Relaxed structures: Cu2InAlO4

In Cu2InAlO4, every Al atom was replaced by Sc or Ga. Each began in the structure of Cu2InAlO4, and the atoms and the lattice relaxed within its symmetry.

Cu2InAlO4 (C2/m), relaxed in r2SCAN (VASP):
{"group": "C2/m", "cell": {"a": 11.552, "b": 3.053, "c": 5.419, "beta": 98.17}, "sites": [["Al", "2c", 0, 0, 0.5], ["Cu", "4i", 0.2481, 0.5, 0.7126], ["In", "2b", 0, 0.5, 0], ["O", "4i", 0.0866, 0.5, 0.6675], ["O", "4i", 0.0897, 0, 0.2313]]}

Cu2InScO4 (C2/m), relaxed in r2SCAN (VASP):
{"group": "C2/m", "cell": {"a": 11.658, "b": 3.267, "c": 5.678, "beta": 99.51}, "sites": [["Cu", "4i", 0.2487, 0.5, 0.7362], ["In", "2b", 0, 0.5, 0], ["O", "4i", 0.0898, 0.5, 0.6889], ["O", "4i", 0.0916, 0, 0.2036], ["Sc", "2c", 0, 0, 0.5]]}

Cu2InGaO4 (C2/m), relaxed in r2SCAN (VASP):
{"group": "C2/m", "cell": {"a": 11.653, "b": 3.132, "c": 5.477, "beta": 98.5}, "sites": [["Cu", "4i", 0.2486, 0.5, 0.7169], ["Ga", "2c", 0, 0, 0.5], ["In", "2b", 0, 0.5, 0], ["O", "4i", 0.0887, 0.5, 0.676], ["O", "4i", 0.0909, 0, 0.2203]]}

Cu2InScO4 (C2/m), held on the lattice of Cu2InAlO4, relaxed in r2SCAN (VASP):
{"group": "C2/m", "cell": {"a": 11.552, "b": 3.053, "c": 5.419, "beta": 98.18}, "sites": [["Cu", "4i", 0.2485, 0.5, 0.7368], ["In", "2b", 0, 0.5, 0], ["O", "4i", 0.0924, 0.5, 0.6884], ["O", "4i", 0.0952, 0, 0.2037], ["Sc", "2c", 0, 0, 0.5]]}
